Relaxed structures: SiGe

In SiGe, one Si atom in 16 (site 4 of 4) was replaced by Al or P. All runs used one cell of 32 atoms, in which the atoms and the lattice relaxed.

SiGe (Pm), relaxed in PBE (GPAW):
{"group": "Pm", "cell": {"a": 6.867, "b": 3.973, "c": 6.867, "beta": 109.42}, "sites": [["Ge", "1a", 0.7469, 0, 0.253], ["Ge", "1b", 0.37, 0.5, 0.6235], ["Ge", "1b", 0.7533, 0.5, 0.7468], ["Ge", "1b", 0.8799, 0.5, 0.1267], ["Si", "1a", 0.2469, 0, 0.7531], ["Si", "1a", 0.3698, 0, 0.1233], ["Si", "1a", 0.8801, 0, 0.6267], ["Si", "1b", 0.2532, 0.5, 0.2468]]}

Al substituting for Si (site 4 of 4) in SiGe (Pm), 1 in 16, relaxed in PBE (GPAW):
32
Lattice="0 -7.9629 0 4.602 -3.9815 6.4955 -9.1832 0 6.481" pbc="T T T"
Ge -2.324 -7.965 1.657
Ge -2.324 -3.98 1.657
Ge 1.167 -9.954 4.106
Si -2.303 -7.966 4.098
Ge -5.696 -5.972 4.091
Ge 1.115 -5.972 4.095
Si -2.303 -3.979 4.098
Ge -5.76 -1.991 4.09
Si -3.434 -1.991 4.815
Si -0.045 -7.963 4.878
Si -6.909 -7.937 4.879
Si -3.394 -5.972 4.862
Si -6.909 -4.007 4.879
Si -0.045 -3.981 4.878
Ge -3.423 -1.991 7.228
Ge 3.448 -9.954 7.254
Si -6.889 -7.962 7.268
Si 0.015 -7.961 7.263
Ge -3.445 -5.972 7.281
Ge 3.451 -5.972 7.291
Si -6.889 -3.982 7.268
Si 0.015 -3.984 7.263
Ge -1.11 -9.954 8.094
Ge -4.613 -7.986 8.13
Ge -8.031 -5.972 8.095
Ge -1.118 -5.972 8.097
Ge -4.613 -3.958 8.13
Ge -8.022 -1.991 8.105
Si -4.548 -8.008 10.564
Si -4.548 -3.936 10.564
Si -5.687 -9.954 11.315
Al -5.702 -5.972 11.306

P substituting for Si (site 4 of 4) in SiGe (Pm), 1 in 16, relaxed in PBE (GPAW):
32
Lattice="0 -8.0019 0 4.5732 -4.0009 6.459 -9.0985 0 6.4251" pbc="T T T"
Ge 1.146 -10.002 4.063
Si -2.258 -8.004 4.057
Ge -5.709 -6.001 4.051
Ge 1.141 -6.001 4.062
Si -2.258 -3.998 4.057
Ge -5.688 -2 4.054
Si -3.369 -6.001 4.787
Si -3.362 -2 4.812
Si -0.004 -8.011 4.864
Si -0.004 -3.992 4.864
Ge 3.436 -10.002 7.237
Si -6.816 -8.001 7.198
Si 0.004 -8.004 7.224
Ge -3.399 -6.001 7.207
Ge 3.438 -6.001 7.225
Si -6.816 -4.002 7.198
Si 0.004 -3.999 7.224
Ge -3.412 -2 7.238
Ge -1.091 -10.002 8.036
Ge -7.906 -6.001 8.002
Ge -1.087 -6.001 8.033
Ge -7.906 -2 8
Ge -4.568 -7.99 8.081
Ge 2.266 -8.008 8.067
Ge -4.568 -4.013 8.081
Ge 2.266 -3.995 8.067
Si -4.553 -8.018 10.525
Si -4.553 -3.985 10.525
P -5.613 -6.001 11.228
Si -5.636 -10.002 11.251
Si -2.291 -7.995 11.297
Si -2.291 -4.008 11.297
